Relaxed structures: In4Al3P4As3

Hydrostatic pressure was applied to In4Al3P4As3. The atoms and the lattice relaxed at each pressure.

In4Al3P4As3 (R3m), at 0.5 GPa, relaxed in r2SCAN (VASP):
{"group": "R3m", "cell": {"a": 4.096, "c": 70.311}, "sites": [["Al", "3a", 0, 0, 0.0007], ["Al", "3a", 0, 0, 0.4264], ["Al", "3a", 0, 0, 0.5727], ["As", "3a", 0, 0, 0.1039], ["As", "3a", 0, 0, 0.2503], ["As", "3a", 0, 0, 0.5381], ["In", "3a", 0, 0, 0.1415], ["In", "3a", 0, 0, 0.2878], ["In", "3a", 0, 0, 0.7135], ["In", "3a", 0, 0, 0.857], ["P", "3a", 0, 0, 0.3929], ["P", "3a", 0, 0, 0.677], ["P", "3a", 0, 0, 0.8209], ["P", "3a", 0, 0, 0.9673]]}

In4Al3P4As3 (R3m), at 0.5 GPa, relaxed in PBEsol (VASP):
{"group": "R3m", "cell": {"a": 4.086, "c": 70.065}, "sites": [["Al", "3a", 0, 0, 0.4272], ["Al", "3a", 0, 0, 0.5736], ["Al", "3a", 0, 0, 0.9992], ["As", "3a", 0, 0, 0.462], ["As", "3a", 0, 0, 0.7496], ["As", "3a", 0, 0, 0.896], ["In", "3a", 0, 0, 0.1431], ["In", "3a", 0, 0, 0.2866], ["In", "3a", 0, 0, 0.7121], ["In", "3a", 0, 0, 0.8585], ["P", "3a", 0, 0, 0.0328], ["P", "3a", 0, 0, 0.1792], ["P", "3a", 0, 0, 0.323], ["P", "3a", 0, 0, 0.6072]]}

In4Al3P4As3 (R3m), at 1 GPa, relaxed in r2SCAN (VASP):
{"group": "R3m", "cell": {"a": 4.084, "c": 70.127}, "sites": [["Al", "3a", 0, 0, 0.0007], ["Al", "3a", 0, 0, 0.4264], ["Al", "3a", 0, 0, 0.5728], ["As", "3a", 0, 0, 0.1039], ["As", "3a", 0, 0, 0.2503], ["As", "3a", 0, 0, 0.5381], ["In", "3a", 0, 0, 0.1415], ["In", "3a", 0, 0, 0.2878], ["In", "3a", 0, 0, 0.7134], ["In", "3a", 0, 0, 0.857], ["P", "3a", 0, 0, 0.3929], ["P", "3a", 0, 0, 0.677], ["P", "3a", 0, 0, 0.8209], ["P", "3a", 0, 0, 0.9673]]}

In4Al3P4As3 (R3m), at 1 GPa, relaxed in PBEsol (VASP):
{"group": "R3m", "cell": {"a": 4.076, "c": 69.905}, "sites": [["Al", "3a", 0, 0, 0.0008], ["Al", "3a", 0, 0, 0.4264], ["Al", "3a", 0, 0, 0.5728], ["As", "3a", 0, 0, 0.104], ["As", "3a", 0, 0, 0.2504], ["As", "3a", 0, 0, 0.538], ["In", "3a", 0, 0, 0.1415], ["In", "3a", 0, 0, 0.2879], ["In", "3a", 0, 0, 0.7134], ["In", "3a", 0, 0, 0.8569], ["P", "3a", 0, 0, 0.3928], ["P", "3a", 0, 0, 0.677], ["P", "3a", 0, 0, 0.8208], ["P", "3a", 0, 0, 0.9672]]}

In4Al3P4As3 (R3m), at 1.5 GPa, relaxed in r2SCAN (VASP):
{"group": "R3m", "cell": {"a": 4.075, "c": 69.978}, "sites": [["Al", "3a", 0, 0, 0.0007], ["Al", "3a", 0, 0, 0.4264], ["Al", "3a", 0, 0, 0.5728], ["As", "3a", 0, 0, 0.1039], ["As", "3a", 0, 0, 0.2503], ["As", "3a", 0, 0, 0.5381], ["In", "3a", 0, 0, 0.1415], ["In", "3a", 0, 0, 0.2878], ["In", "3a", 0, 0, 0.7134], ["In", "3a", 0, 0, 0.857], ["P", "3a", 0, 0, 0.3929], ["P", "3a", 0, 0, 0.677], ["P", "3a", 0, 0, 0.8209], ["P", "3a", 0, 0, 0.9673]]}

In4Al3P4As3 (R3m), at 1.5 GPa, relaxed in PBEsol (VASP):
{"group": "R3m", "cell": {"a": 4.067, "c": 69.75}, "sites": [["Al", "3a", 0, 0, 0.0009], ["Al", "3a", 0, 0, 0.4264], ["Al", "3a", 0, 0, 0.5728], ["As", "3a", 0, 0, 0.104], ["As", "3a", 0, 0, 0.2504], ["As", "3a", 0, 0, 0.538], ["In", "3a", 0, 0, 0.1415], ["In", "3a", 0, 0, 0.2879], ["In", "3a", 0, 0, 0.7134], ["In", "3a", 0, 0, 0.8569], ["P", "3a", 0, 0, 0.3928], ["P", "3a", 0, 0, 0.677], ["P", "3a", 0, 0, 0.8208], ["P", "3a", 0, 0, 0.9672]]}
